Relaxed structures: ZnS

In ZnS, one S atom in 18 was replaced by N, P or Br. All runs used one cell of 36 atoms, in which the atoms and the lattice relaxed.

N substituting for S in ZnS (P63mc), 1 in 18, relaxed in r2SCAN (VASP):
{"group": "R3m", "cell": {"a": 11.292, "c": 18.623}, "sites": [["N", "3a", 0, 0, 0.0136], ["S", "3a", 0, 0, 0.3475], ["S", "3a", 0, 0, 0.6802], ["S", "9b", 0.2172, 0.1086, 0.8493], ["S", "9b", 0.2198, 0.1099, 0.1768], ["S", "9b", 0.222, 0.444, 0.1801], ["S", "18c", 0.0045, 0.336, 0.6806], ["Zn", "3a", 0, 0, 0.2232], ["Zn", "3a", 0, 0, 0.5557], ["Zn", "3a", 0, 0, 0.9086], ["Zn", "9b", 0.1892, 0.0946, 0.0491], ["Zn", "9b", 0.2212, 0.4424, 0.0551], ["Zn", "9b", 0.2218, 0.1109, 0.7244], ["Zn", "18c", 0.0022, 0.3338, 0.8889]]}

N substituting for S in ZnS (P63mc), 1 in 18, relaxed in PBEsol (VASP):
{"group": "R3m", "cell": {"a": 11.226, "c": 18.528}, "sites": [["N", "3a", 0, 0, 0.0135], ["S", "3a", 0, 0, 0.3472], ["S", "3a", 0, 0, 0.6802], ["S", "9b", 0.2169, 0.1085, 0.8493], ["S", "9b", 0.2201, 0.11, 0.1766], ["S", "9b", 0.222, 0.444, 0.18], ["S", "18c", 0.0049, 0.336, 0.6807], ["Zn", "3a", 0, 0, 0.223], ["Zn", "3a", 0, 0, 0.5558], ["Zn", "3a", 0, 0, 0.9085], ["Zn", "9b", 0.189, 0.0945, 0.0493], ["Zn", "9b", 0.2212, 0.4424, 0.055], ["Zn", "9b", 0.2221, 0.1111, 0.7243], ["Zn", "18c", 0.002, 0.3338, 0.8891]]}

P substituting for S in ZnS (P63mc), 1 in 18, relaxed in r2SCAN (VASP):
{"group": "R3m", "cell": {"a": 11.401, "c": 18.82}, "sites": [["P", "3a", 0, 0, 0.0129], ["S", "3a", 0, 0, 0.3472], ["S", "3a", 0, 0, 0.6793], ["S", "9b", 0.2216, 0.4432, 0.8482], ["S", "9b", 0.222, 0.444, 0.18], ["S", "9b", 0.2222, 0.4444, 0.5122], ["S", "18c", 0.0003, 0.3341, 0.3469], ["Zn", "3a", 0, 0, 0.2225], ["Zn", "3a", 0, 0, 0.5548], ["Zn", "3a", 0, 0, 0.8914], ["Zn", "9b", 0.2184, 0.1092, 0.0569], ["Zn", "9b", 0.2219, 0.4437, 0.0554], ["Zn", "9b", 0.222, 0.111, 0.7221], ["Zn", "18c", 0.0013, 0.3337, 0.5559]]}

P substituting for S in ZnS (P63mc), 1 in 18, relaxed in PBEsol (VASP):
{"group": "R3m", "cell": {"a": 11.336, "c": 18.72}, "sites": [["P", "3a", 0, 0, 0.0129], ["S", "3a", 0, 0, 0.3471], ["S", "3a", 0, 0, 0.6794], ["S", "9b", 0.2216, 0.4431, 0.8481], ["S", "9b", 0.222, 0.444, 0.18], ["S", "9b", 0.2221, 0.111, 0.8455], ["S", "18c", 0.0002, 0.3341, 0.3469], ["Zn", "3a", 0, 0, 0.2224], ["Zn", "3a", 0, 0, 0.555], ["Zn", "3a", 0, 0, 0.8913], ["Zn", "9b", 0.2185, 0.1093, 0.0569], ["Zn", "9b", 0.2219, 0.4437, 0.0554], ["Zn", "9b", 0.2222, 0.1111, 0.7221], ["Zn", "18c", 0.0014, 0.3337, 0.556]]}

Br substituting for S in ZnS (P63mc), 1 in 18, relaxed in r2SCAN (VASP):
{"group": "R3m", "cell": {"a": 11.534, "c": 18.916}, "sites": [["Br", "3a", 0, 0, 0.0126], ["S", "3a", 0, 0, 0.3475], ["S", "3a", 0, 0, 0.6811], ["S", "9b", 0.2205, 0.4409, 0.5124], ["S", "9b", 0.2216, 0.1108, 0.5142], ["S", "9b", 0.2218, 0.4436, 0.849], ["S", "18c", 0.0001, 0.3317, 0.3468], ["Zn", "3a", 0, 0, 0.2232], ["Zn", "3a", 0, 0, 0.5565], ["Zn", "3a", 0, 0, 0.8713], ["Zn", "9b", 0.2097, 0.4193, 0.7277], ["Zn", "9b", 0.221, 0.1105, 0.3902], ["Zn", "9b", 0.2213, 0.4427, 0.3874], ["Zn", "18c", 0.0015, 0.3345, 0.2224]]}

Br substituting for S in ZnS (P63mc), 1 in 18, relaxed in PBEsol (VASP):
{"group": "R3m", "cell": {"a": 11.475, "c": 18.773}, "sites": [["Br", "3a", 0, 0, 0.0131], ["S", "3a", 0, 0, 0.3471], ["S", "3a", 0, 0, 0.6811], ["S", "9b", 0.2205, 0.4409, 0.5127], ["S", "9b", 0.2216, 0.1108, 0.5144], ["S", "9b", 0.2218, 0.4436, 0.8491], ["S", "18c", 0.0002, 0.3313, 0.3469], ["Zn", "3a", 0, 0, 0.2223], ["Zn", "3a", 0, 0, 0.5562], ["Zn", "3a", 0, 0, 0.8722], ["Zn", "9b", 0.2097, 0.4193, 0.7273], ["Zn", "9b", 0.2202, 0.1101, 0.3902], ["Zn", "9b", 0.2216, 0.4432, 0.3875], ["Zn", "18c", 0.0012, 0.3343, 0.2222]]}
